Computed properties of Hg3Zn4S7 (I-4m2)

The starting structure is that of ZnS (F-43m), with 3/7 of the Zn replaced by Hg in one ordered arrangement.

Structure relaxed by r2SCAN in our DFT code. Also run on that structure: the hybrid HSE06 (VASP).

Computing times, on virtual CPUs of a shared AMD EPYC server
Method | k-points | One run
r2SCAN (our DFT code) | 6×6×6 | 1.9 min on 1 CPU
SCAN (VASP) | 6×6×6 | not given
TASK (VASP) | 6×6×6 | not given
HSE06 (VASP) | 3×3×3 | not given
r2SCANh+SOC (our DFT code) | 3×3×3 | 2.9 min on 8 CPUs
One run is the wall time to compute the 14-atom cell from scratch, at fixed geometry with those k-points, plus any analysis of its bands, orbitals and charges, which differs between methods.

Spin-orbit coupling is left out of the properties listed below, though the crystal holds Hg. The formation energy's elemental references include the S8 molecule. For the thermal conductivity, force constants were fitted to randomly displaced supercells, with k-meshes of their own, for the phonons' Boltzmann equation with three-phonon, four-phonon and isotope scattering. The crystal is perfect, ordered and at its 0 K volume, and conduction and scattering by electrons are left out. With r2SCAN or PBEsol, half of about 90 measured crystals came within a fifth and nine in ten within a factor of 2, not counting the softest and most anharmonic, for which no value is given. Heat that tunnels between modes is added, by Wigner's formula. A random alloy can conduct several times less than an ordered one, and tens of times less if its masses differ widely. A learned potential lacks long-range dipole forces, and is typically 10 to 25% from DFT.

The crystal is tetragonal (I-4m2). Its primitive cell in POSCAR format:
Hg3Zn4S7
1.0
0 -3.9387 0
-3.9387 0 0
1.9693 -1.9693 -19.9596
S Zn Hg
7 4 3
Direct
0.9594 0.5406 0.0812
0.3955 0.1045 0.209
0.8143 0.6857 0.3714
0.25 0.25 0.5
0.6857 0.8143 0.6286
0.1045 0.3955 0.791
0.5406 0.9594 0.9188
0.5726 0.4274 0.8549
0.4274 0.5726 0.1451
0.2824 0.7176 0.4352
0.7176 0.2824 0.5648
0 0 0
0.8549 0.1451 0.2902
0.1451 0.8549 0.7098

At 0 K, r2SCAN finds no imaginary vibration at the zone centre, though PBEsol in our DFT code finds a vibration that is very soft or unstable.

Band gap (eV): r2SCAN gives 1.07, HSE06 gives 1.75
Formation energy (eV/atom): r2SCAN gives −0.650
Volume per atom (Å³): r2SCAN gives 22.12
Mean lattice thermal conductivity at 300 K (W/(m K)): r2SCAN gives 2.36

In r2SCAN the gap is direct; the valence edge is mainly S p; the conduction edge is mainly Hg s, S s and Zn s. The machine-learned potential PET-OMAD-S disagrees on the mean lattice thermal conductivity at 300 K, giving 3.25 W/(m K). PBEsol in the program VASP disagrees on the mean lattice thermal conductivity at 300 K, giving 3.06 W/(m K).